Relaxed structures: Mg2As2O7

Films of Mg2As2O7 with (110) faces were cut to different thicknesses. Each has the bulk's composition, and bare surfaces. The in-plane lattice was held at the bulk's, and all atoms relaxed.

Mg2As2O7 (C2/m), relaxed in PBEsol:
{"group": "C2/m", "cell": {"a": 6.518, "b": 8.581, "c": 4.782, "beta": 102.83}, "sites": [["As", "4i", 0.238, 0, 0.8995], ["Mg", "4h", 0, 0.31, 0.5], ["O", "2a", 0, 0, 0], ["O", "4i", 0.0941, 0.5, 0.7742], ["O", "8j", 0.2353, 0.1649, 0.7083]]}

The (110) surface of Mg2As2O7 (C2/m), 5.1 Å film, relaxed in PBEsol:
11
Lattice="4.7825 0 0 -0.7232 5.3391 0 0 0 17.1458" pbc="T T F"
O 0.981 3.309 6.449
O 3.898 1.049 6.486
As -0.113 2.325 7.248
Mg 2.293 4.688 7.181
O 3.571 3.381 8.029
O 0.723 1.558 8.573
O 1.935 5.074 9.117
As 1.559 0.79 9.898
Mg 3.213 3.767 9.965
O 2.331 2.067 10.659
O -0.258 5.146 10.697
